Computed properties of AlB4N3As2 (R3m)

AlB4N3As2 was derived from AlB4P3As2 (R3m; itself made from BP by substitution) by replacing P by N.

r2SCAN: meta-GGA DFT (VASP), gave the structure
PET-MAD-S 1.6: machine-learned potential, relaxed for itself
SCAN+rVV10: meta-GGA DFT (VASP), relaxed for itself

Computing times, on virtual CPUs of a shared Intel Xeon server
Method | k-points | One run
r2SCAN (VASP) | 11×11×11 | 3.4 min on 2 CPUs
SCAN+rVV10 (VASP) | 11×11×11 | 2.9 min on 4 CPUs
HSE06 (VASP) | 10×10×10 | 61 min on 16 CPUs
PET-MAD-S 1.6 | n/a | under 1 s on 1 CPU
One run is the wall time to compute the 10-atom cell from scratch, at fixed geometry with those k-points, plus any analysis of its bands, orbitals and charges, which differs between methods. HSE06 (VASP) takes its exact exchange from every second k-point along each axis.

A machine-learned potential finds that this structure, once disturbed, distorts and gains at least 211 meV per atom. SCAN+rVV10 is the meta-GGA SCAN with nonlocal correlation for dispersion forces. The density of states is a broadened average over interpolated bands, and can be 20% or more from the value at the Fermi level itself.

{"space_group": "R3m (No. 160, hexagonal axes)", "abc_angstrom": [3.043, 3.043, 37.536], "angles": [90, 90, 120], "sites": [["B", "3a", 0, 0, 0.4101], ["B", "3a", 0, 0, 0.7984], ["B", "3a", 0, 0, 0.2086], ["B", "3a", 0, 0, 0.5977], ["Al", "3a", 0, 0, 0.9887], ["N", "3a", 0, 0, 0.4517], ["N", "3a", 0, 0, 0.2501], ["N", "3a", 0, 0, 0.6381], ["As", "3a", 0, 0, 0.0538], ["As", "3a", 0, 0, 0.8529]]}

At 0 K, PET-MAD-S 1.6 finds it unstable, with imaginary vibration in a supercell of 40 atoms (down to 140i cm⁻¹).

Method | Formation energy (eV/atom) | Volume per atom (Å³) | Bulk modulus (GPa) | Density of states at E_F (states/eV per atom)
r2SCAN | −0.277 | 10.04 | n/a | 0.06
PET-MAD-S 1.6 | −0.265 | 9.99 | 188 | n/a
SCAN+rVV10 | −0.323 | 9.96 | n/a | 0.07

It has no band gap in r2SCAN, and the states at the Fermi level are mainly B p and As p. It has none in HSE06 either.